Relaxed structures: Sc9Ga3O2

One point defect at a time was put into Sc9Ga3O2: Sc vacancy (14-fold site); Sc vacancy (13-fold site); Ga vacancy (site 2 of 2). The perfect cell has 28 atoms. Its lattice was held, and the atoms relaxed.

A neutral Sc vacancy (14-fold site) in Sc9Ga3O2 (P-3m1), 28-atom cell, relaxed in r2SCAN:
{"group": "C2/m", "cell": {"a": 10.668, "b": 6.159, "c": 15.123, "beta": 90.0}, "sites": [["Ga", "2a", 0, 0, 0], ["Ga", "2c", 0, 0, 0.5], ["Ga", "4i", 0.1635, 0.5, 0.6661], ["Ga", "4i", 0.179, 0.5, 0.1694], ["O", "4i", 0.1715, 0.5, 0.4183], ["O", "4i", 0.1726, 0.5, 0.9166], ["Sc", "2d", 0, 0.5, 0.5], ["Sc", "4e", 0.25, 0.25, 0], ["Sc", "4f", 0.25, 0.25, 0.5], ["Sc", "4i", 0.1634, 0, 0.6719], ["Sc", "4i", 0.1789, 0, 0.1763], ["Sc", "8j", 0.0675, 0.253, 0.8485], ["Sc", "8j", 0.0846, 0.254, 0.3337]]}

A neutral Sc vacancy (14-fold site) in Sc9Ga3O2 (P-3m1), 28-atom cell, relaxed in PBEsol:
{"group": "C2/m", "cell": {"a": 10.573, "b": 6.104, "c": 14.977, "beta": 90.0}, "sites": [["Ga", "2a", 0, 0, 0], ["Ga", "2c", 0, 0, 0.5], ["Ga", "4i", 0.1637, 0.5, 0.6665], ["Ga", "4i", 0.1782, 0.5, 0.1693], ["O", "4i", 0.1705, 0.5, 0.4179], ["O", "4i", 0.1707, 0.5, 0.9177], ["Sc", "2d", 0, 0.5, 0.5], ["Sc", "4e", 0.25, 0.25, 0], ["Sc", "4f", 0.25, 0.25, 0.5], ["Sc", "4i", 0.1638, 0, 0.6706], ["Sc", "4i", 0.1772, 0, 0.1744], ["Sc", "8j", 0.0699, 0.2532, 0.8467], ["Sc", "8j", 0.085, 0.2536, 0.3332]]}

A neutral Sc vacancy (13-fold site) in Sc9Ga3O2 (P-3m1), 28-atom cell, relaxed in r2SCAN:
27
Lattice="6.1592 0 0 -3.0796 5.3341 0 0 0 15.1226" pbc="T T T"
Sc 2.851 0.118 0.21
Sc 4.403 2.806 0.21
O -0.027 3.572 1.248
Sc -0.03 1.81 2.505
Ga 3.075 1.781 2.54
Sc 1.497 4.455 2.505
Sc 1.714 0.788 4.879
Sc 3.254 3.456 4.879
Sc 4.773 0.8 5.13
Ga 0.149 3.47 5.065
O 3.132 1.748 6.265
Sc -1.474 2.634 7.535
Sc 1.604 2.63 7.511
Ga -3.001 5.289 7.544
Sc 0.061 5.294 7.535
O 0.074 3.513 8.771
Sc -1.488 4.415 10.048
Sc 0.024 1.755 10.084
Ga 3.102 1.765 10.076
Sc 1.572 4.436 10.084
Sc 1.486 0.891 12.613
Ga -0.058 3.589 12.595
Sc 3.051 3.601 12.613
Sc 4.527 0.943 12.696
O 2.995 1.827 13.969
Sc 1.365 2.768 14.997
Ga 6.019 0.081 15.093

A neutral Sc vacancy (13-fold site) in Sc9Ga3O2 (P-3m1), 28-atom cell, relaxed in PBEsol:
27
Lattice="6.1041 0 0 -3.0521 5.2863 0 0 0 14.9769" pbc="T T T"
Sc 2.876 0.086 0.173
Sc 4.415 2.753 0.173
O -0.027 3.54 1.26
Sc -0.026 1.791 2.483
Ga 3.047 1.765 2.502
Sc 1.488 4.414 2.483
Sc 1.681 0.79 4.838
Sc 3.209 3.435 4.838
Ga 0.133 3.447 5.012
Sc 4.706 0.807 5.072
O 3.088 1.741 6.203
Sc 1.572 2.616 7.444
Sc -1.481 2.621 7.467
Ga -2.99 5.25 7.469
Sc 0.041 5.259 7.467
O 0.05 3.495 8.693
Sc 0.015 1.754 9.982
Ga 3.065 1.755 9.974
Sc -1.49 4.385 9.968
Sc 1.541 4.396 9.982
Sc 1.488 0.89 12.502
Sc 4.503 0.924 12.543
Ga -0.051 3.553 12.492
Sc 3.025 3.552 12.502
O 2.993 1.796 13.819
Ga 5.98 0.072 14.95
Sc 1.399 2.716 14.891

A neutral Ga vacancy (site 2 of 2) in Sc9Ga3O2 (P-3m1), 28-atom cell, relaxed in r2SCAN (doubtful: the cell, or its vacuum, may be too small for this result):
27
Lattice="6.1592 0 0 -3.0796 5.3341 0 0 0 15.1226" pbc="T T T"
Ga 3.072 5.332 0.017
O -0.008 3.554 1.228
Sc -0.278 1.757 2.484
Sc 1.684 4.218 2.484
Sc -1.429 4.687 2.484
Ga 3.072 1.776 2.572
Sc 4.179 0.224 5.065
Sc 1.175 1.593 5.065
Sc 3.863 3.51 5.065
O 3.072 1.776 6.261
Ga 3.072 5.332 7.529
Sc 2.796 0.032 7.605
Sc 4.72 2.408 7.605
Sc 1.7 2.887 7.605
O -0.008 3.554 8.772
Sc 0.106 1.784 10.091
Ga 3.072 1.776 10.083
Sc -1.597 4.34 10.091
Sc 1.468 4.537 10.091
Sc 1.573 0.825 12.608
Sc 4.645 0.953 12.608
Sc 2.998 3.55 12.608
Ga -0.008 3.554 12.605
O 3.072 1.776 13.892
Sc 1.475 2.564 15.102
Sc 4.553 2.764 15.102
Sc 0.108 5.333 15.102

A neutral Ga vacancy (site 2 of 2) in Sc9Ga3O2 (P-3m1), 28-atom cell, relaxed in PBEsol (doubtful: the cell, or its vacuum, may be too small for this result):
27
Lattice="6.1041 0 0 -3.0521 5.2863 0 0 0 14.9769" pbc="T T T"
Ga 3.045 5.284 0.016
O -0.008 3.522 1.225
Sc -0.255 1.74 2.455
Sc 1.659 4.199 2.455
Sc -1.427 4.627 2.455
Ga 3.045 1.76 2.559
Sc 4.169 0.253 5.023
Sc 1.177 1.539 5.023
Sc 3.787 3.487 5.023
O 3.045 1.76 6.193
Ga 3.045 5.284 7.442
Sc 2.796 0.036 7.538
Sc 4.662 2.407 7.538
Sc 1.676 2.837 7.538
O -0.008 3.522 8.691
Sc 0.092 1.769 9.992
Ga 3.045 1.76 9.985
Sc -1.575 4.312 9.992
Sc 1.46 4.484 9.992
Sc 1.553 0.829 12.485
Sc 4.596 0.934 12.485
Ga -0.008 3.522 12.483
Sc 2.984 3.517 12.485
O 3.045 1.76 13.748
Sc 1.469 2.553 14.956
Sc 4.52 2.728 14.956
Sc 0.093 5.285 14.956
